Computed properties of TiRhCoZn (F-43m)

The starting structure is a calculated one from the Open Quantum Materials Database.

The geometry is from r2SCAN (our DFT code, 500 eV cutoff) under symmetry constraints. Single-point runs followed with the hybrid HSE06 (our DFT code). Values from PBEsol (our DFT code) and the machine-learned potential PET-OMat-S follow a separate relaxation.

Computing times, on virtual CPUs of a shared AMD EPYC server
Method | k-points | One run
r2SCAN (our DFT code) | 11×11×11 | 29 s on 1 CPU
r2SCAN (VASP) | 11×11×11 | not given
PBEsol (our DFT code) | 11×11×11 | 22 s on 1 CPU
OFR2 (VASP) | 11×11×11 | not given
r2SCAN+rVV10 (our DFT code) | 11×11×11 | 20 s on 1 CPU
HISS (our DFT code) | 10×10×10 | 44 s on 6 CPUs
HSE06 (our DFT code) | 10×10×10 | 56 s on 6 CPUs
PET-OMat-S | n/a | under 1 s on 1 CPU
One run is the wall time to compute the 4-atom cell from scratch, at fixed geometry with those k-points, plus any analysis of its bands, orbitals and charges, which differs between methods.

The properties listed below are for a state with no moment on Co. The Fermi velocity is from interpolated bands, which at times puts it 10 to 20% too low. HSE06 tends to make a metal's bands too wide and its moments too large, so a GGA is often nearer to measurement. The density of states is a broadened average over interpolated bands, and can be 20% or more from the value at the Fermi level itself.

Property | r2SCAN | HSE06 | PBEsol | PET-OMat-S
Formation energy (eV/atom) | −0.543 | n/a | −0.558 | −0.536
Volume per atom (Å³) | 12.91 | n/a | 12.73 | 13.28
Bulk modulus (GPa) | n/a | n/a | 208 | 182
Density of states at E_F (states/eV per atom) | 0.16 | 0.08 | 0.20 | n/a
Shear modulus (GPa) | n/a | n/a | 89 | 77
Debye temperature from elasticity (K) | n/a | n/a | 450 | 420
Highest phonon at Γ (cm⁻¹) | n/a | n/a | 250 | 233
Mean Fermi velocity (10⁵ m/s) | 3.9 | n/a | 3.7 | n/a

It has no band gap in r2SCAN, and the states at the Fermi level are mainly Co d and Ti d. It has none in HISS or HSE06 either.

At 0 K, PBEsol finds no imaginary vibration at the zone centre.

The crystal is cubic (F-43m). Its primitive cell in fractional coordinates:
a, b, c = 4.18, 4.18, 4.18 Å; α, β, γ = 60°, 60°, 60°
Ti 0 0 0
Co 0.75 0.75 0.75
Zn 0.5 0.5 0.5
Rh 0.25 0.25 0.25